Relaxed structures: PtNiGeSi

In PtNiGeSi, every Ni atom was replaced by Co, Ru or Pd. Each began in the structure of PtNiGeSi, and the atoms and the lattice relaxed within its symmetry.

PtCoGeSi (P21), relaxed in PBE (VASP):
{"group": "P2_1", "cell": {"a": 4.885, "b": 4.584, "c": 5.018, "beta": 99.78}, "sites": [["Co", "2a", 0.1398, 0.1419, 0.9226], ["Ge", "2a", 0.3375, 0.6446, 0.9537], ["Pt", "2a", 0.3094, 0.8615, 0.4552], ["Si", "2a", 0.1488, 0.3519, 0.3978]]}

PtPdGeSi (P21), relaxed in PBE (VASP):
{"group": "P2_1", "cell": {"a": 4.909, "b": 4.632, "c": 5.999, "beta": 100.38}, "sites": [["Ge", "2a", 0.3409, 0.6484, 0.9453], ["Pd", "2a", 0.0826, 0.1421, 0.8625], ["Pt", "2a", 0.3322, 0.8513, 0.5302], ["Si", "2a", 0.1733, 0.3582, 0.4996]]}

PtRuGeSi (P21), held on the lattice of PtNiGeSi, relaxed in PBE (VASP):
{"group": "P2_1", "cell": {"a": 4.946, "b": 4.601, "c": 5.147, "beta": 99.95}, "sites": [["Ge", "2a", 0.3329, 0.6365, 0.9495], ["Pt", "2a", 0.3264, 0.8739, 0.4279], ["Ru", "2a", 0.141, 0.1311, 0.8866], ["Si", "2a", 0.1588, 0.3585, 0.443]]}
